Relaxed structures: Fe3Ge

Films of Fe3Ge with (0001) faces were cut to different thicknesses. Each has the bulk's composition, and bare surfaces. The in-plane lattice was held at the bulk's, and all atoms relaxed.

The (0001) surface of Fe3Ge (P63/mmc), 4.2 Å film, spin-polarized, relaxed in PBEsol (GPAW):
8
Lattice="5.0771 0 0 -2.5385 4.3969 0 0 0 15.0802" pbc="T T F"
Ge 2.539 1.466 6.27
Fe 0 1.468 6.583
Fe -1.267 3.663 6.583
Fe 1.267 3.663 6.583
Fe 1.271 0.734 8.497
Fe 3.806 0.734 8.497
Fe 2.539 2.929 8.497
Ge 0 2.931 8.81

The (0001) surface of Fe3Ge (P63/mmc), 6.2 Å film, spin-polarized, relaxed in PBEsol (GPAW):
12
Lattice="5.0771 0 0 -2.5385 4.3969 0 0 0 17.1603" pbc="T T F"
Ge 2.539 1.466 6.304
Fe 0 1.42 6.557
Fe -1.309 3.687 6.557
Fe 1.309 3.687 6.557
Fe 1.251 0.722 8.58
Fe 3.826 0.722 8.58
Ge 0 2.931 8.58
Fe 2.539 2.953 8.58
Fe 0 1.42 10.603
Fe -1.309 3.687 10.603
Fe 1.309 3.687 10.603
Ge 2.539 1.466 10.856

The (0001) surface of Fe3Ge (P63/mmc), 8.3 Å film, spin-polarized, relaxed in PBEsol (GPAW):
16
Lattice="5.0771 0 0 -2.5385 4.3969 0 0 0 19.2405" pbc="T T F"
Ge 2.539 1.466 6.312
Fe 0 1.445 6.577
Fe -1.287 3.674 6.577
Fe 1.287 3.674 6.577
Fe 1.246 0.72 8.551
Fe 3.831 0.72 8.551
Ge 0 2.931 8.636
Fe 2.539 2.958 8.551
Ge 2.539 1.466 10.605
Fe 0 1.439 10.689
Fe -1.292 3.677 10.689
Fe 1.292 3.677 10.689
Fe 1.251 0.722 12.663
Fe 3.826 0.722 12.663
Fe 2.539 2.952 12.663
Ge 0 2.931 12.929
